Relaxed structures: PbFCl

In PbFCl, every Cl atom was replaced by Br or I. Each began in the structure of PbFCl, and the atoms and the lattice relaxed within its symmetry.

PbFI (P4/nmm), relaxed in PBEsol:
{"group": "P4/nmm", "origin": 2, "cell": {"a": 4.159, "c": 9.142}, "sites": [["F", "2a", 0.25, 0.75, 0], ["I", "2c", 0.25, 0.25, 0.3317], ["Pb", "2c", 0.25, 0.25, 0.8405]]}
